Relaxed structures: SiC

In SiC, one C atom in 16 was replaced by B, N or P. All runs used one cell of 32 atoms, in which the atoms and the lattice relaxed.

B substituting for C in SiC (F-43m), 1 in 16, spin-polarized, relaxed in PBEsol (VASP):
{"group": "I-43m", "cell": {"a": 8.758}, "sites": [["B", "2a", 0, 0, 0], ["C", "6b", 0, 0, 0.5], ["C", "24g", 0.0001, 0.2519, 0.2519], ["Si", "8c", 0.128, 0.128, 0.872], ["Si", "24g", 0.1242, 0.1242, 0.3747]]}
